Crystal record: In6AlP5As2 (I4mm)

This crystal was built from In6GaP5As2 (I4mm; itself made from InP by substitution) by replacing Ga by Al.

The geometry is from r2SCAN (VASP, 520 eV cutoff) under symmetry constraints. Values from PBEsol (VASP) and the machine-learned potential PET-OMAD-S follow a separate relaxation.

Computing times, on virtual CPUs of a shared Intel Xeon server
Method | k-points | One run
r2SCAN (VASP) | 8×8×8 | 3.7 min on 16 CPUs
PBEsol (VASP) | 8×8×8 | 4.2 min on 12 CPUs
LAK (VASP) | 8×8×8 | 33 min on 8 CPUs
PET-OMAD-S | n/a | under 1 s on 1 CPU
One run is the wall time to compute the 14-atom cell from scratch, at fixed geometry with those k-points, plus any analysis of its bands, orbitals and charges, which differs between methods.

The formation energy's elemental references include orthorhombic P. The density of states is a broadened average over interpolated bands, and can be 20% or more from the value at the Fermi level itself.

{"space_group": "I4mm (No. 107)", "abc_angstrom": [3.841, 3.841, 40.19], "angles": [90, 90, 90], "sites": [["P", "2a", 0, 0, 0.0649], ["P", "2a", 0, 0, 0.6395], ["P", "2a", 0, 0, 0.2113], ["P", "2a", 0, 0, 0.7847], ["P", "2a", 0, 0, 0.9439], ["Al", "2a", 0, 0, 0.0038], ["As", "2a", 0, 0, 0.3646], ["As", "2a", 0, 0, 0.5034], ["In", "2a", 0, 0, 0.573], ["In", "2a", 0, 0, 0.1415], ["In", "2a", 0, 0, 0.7094], ["In", "2a", 0, 0, 0.2778], ["In", "2a", 0, 0, 0.85], ["In", "2a", 0, 0, 0.4321]]}

Property | r2SCAN | PBEsol | PET-OMAD-S
Formation energy (eV/atom) | −0.125 | −0.056 | −0.056
Volume per atom (Å³) | 21.18 | 20.68 | 20.84
Bulk modulus (GPa) | n/a | n/a | 65
Density of states within 0.4 eV of E_F (states/eV per atom) | 0.38 | 0.41 | n/a

It has no band gap in r2SCAN, and the states at the Fermi level are mainly P p and As p. The tight-binding model GFN1-xTB has no result, as it failed a test of convergence.

At 0 K, PET-OMAD-S finds no imaginary vibration in a supercell of 56 atoms.